Relaxed structures: NbMoS3Se

Biaxial strain was applied to NbMoS3Se in the (0001) plane. Positive strain is tensile. The atoms and the rest of the lattice relaxed, so that the only stress is the imposed one.

NbMoS3Se (P3m1), +1.2% biaxial strain in the (0001) plane, relaxed in PBE+D3(BJ) (VASP):
{"group": "P3m1", "cell": {"a": 3.29, "c": 12.116}, "sites": [["Mo", "1b", "1/3", "2/3", 0.753], ["Nb", "1c", "2/3", "1/3", 0.2412], ["S", "1b", "1/3", "2/3", 0.1139], ["S", "1c", "2/3", "1/3", 0.6277], ["S", "1c", "2/3", "1/3", 0.8784], ["Se", "1b", "1/3", "2/3", 0.3859]]}

NbMoS3Se (P3m1), +2.4% biaxial strain in the (0001) plane, relaxed in PBE+D3(BJ) (VASP):
{"group": "P3m1", "cell": {"a": 3.329, "c": 12.071}, "sites": [["Mo", "1b", "1/3", "2/3", 0.7528], ["Nb", "1c", "2/3", "1/3", 0.2413], ["S", "1b", "1/3", "2/3", 0.1149], ["S", "1c", "2/3", "1/3", 0.6279], ["S", "1c", "2/3", "1/3", 0.8777], ["Se", "1b", "1/3", "2/3", 0.3855]]}

NbMoS3Se (P3m1), +3.6% biaxial strain in the (0001) plane, relaxed in PBE+D3(BJ) (VASP):
{"group": "P3m1", "cell": {"a": 3.368, "c": 12.029}, "sites": [["Mo", "1b", "1/3", "2/3", 0.7526], ["Nb", "1c", "2/3", "1/3", 0.2413], ["S", "1b", "1/3", "2/3", 0.1158], ["S", "1c", "2/3", "1/3", 0.6282], ["S", "1c", "2/3", "1/3", 0.8771], ["Se", "1b", "1/3", "2/3", 0.385]]}

NbMoS3Se (P3m1), +3.6% biaxial strain in the (0001) plane, other dimensions held, relaxed in PBE+D3(BJ) (VASP):
{"group": "P3m1", "cell": {"a": 3.368, "c": 12.16}, "sites": [["Mo", "1b", "1/3", "2/3", 0.7528], ["Nb", "1c", "2/3", "1/3", 0.2412], ["S", "1b", "1/3", "2/3", 0.1169], ["S", "1c", "2/3", "1/3", 0.6296], ["S", "1c", "2/3", "1/3", 0.876], ["Se", "1b", "1/3", "2/3", 0.3836]]}
